Magnetic moments of SrNi2Sn2 (P4/nmm)

The starting structure is that of EuPd2Sn2 (P4/nmm), with Pd replaced by Ni, and Eu replaced by Sr.

Method
VASP relaxed the atoms and the lattice in PBE, with PBE PAW potentials (Ni_pv, Sr_sv, Sn_d), a 520 eV cutoff, Gaussian smearing of 0.1 eV and 6×6×3 k-points along the computed cell's own vectors. The spins are collinear and spin–orbit coupling is left out, so no moment has an orbital part. An atom's moment is the part within a sphere round it, so the atoms' moments needn't add up to the cell's.

Computing times, on virtual CPUs of a shared server
Method | k-points | Work | Runs | Total CPU time
PBE (VASP) | 6×6×3 | 1 cell of 10 atoms, relaxed | 6 | 3 h
A total includes any relaxation, mostly from another method's geometry, and further runs for band edges, spin states, other properties or references, whose cells and meshes can differ.

A machine-learned potential finds that the relaxed structure, once disturbed, distorts and gains about 6 meV per atom or more. The PBE formation energy is against the pure elements, each relaxed by the same method, and has no fitted corrections. In a test on known compounds, such values lay typically 0.05 eV per atom from measured enthalpies, and over 0.18 in one case of ten. It doesn't show whether the crystal is stable against other compounds.

Results
Net spin moment of the 10-atom cell: PBE gives 0.00 μB
Formation energy: PBE gives −0.403 eV/atom
Volume: PBE gives 21.16 Å³ per atom

In PBE the state given has no atom with a moment of 0.1 μB or more, and no gap or one of under 0.1 eV. Its spins started with sizes of 1.5 μB on Ni. The crystal was first relaxed from a start with parallel spins, and two other patterns of signs were then tried at that geometry. Both ended with much the same moments as the first. An order that wasn't tried may lie lower. The relaxation kept the symmetry of the atoms and their starting spins. Any distortions of under 0.02 Å were then averaged out.

Structure
The crystal is tetragonal (P4/nmm). Its 10-atom cell in POSCAR format:
SrNi2Sn2
1.0
4.5026 0 0
0 4.5026 0
0 0 10.4391
Ni Sr Sn
4 2 4
Direct
0 0.5 0.6304
0.5 0 0.3696
0 0 0
0.5 0.5 0
0 0.5 0.2425
0.5 0 0.7575
0 0 0.5
0.5 0.5 0.5
0 0.5 0.8807
0.5 0 0.1193

Spin moments in μB, in the same order of atoms:
PBE: 0.00 0.00 0.00 0.00 0.00 0.00 0.00 0.00 0.00 0.00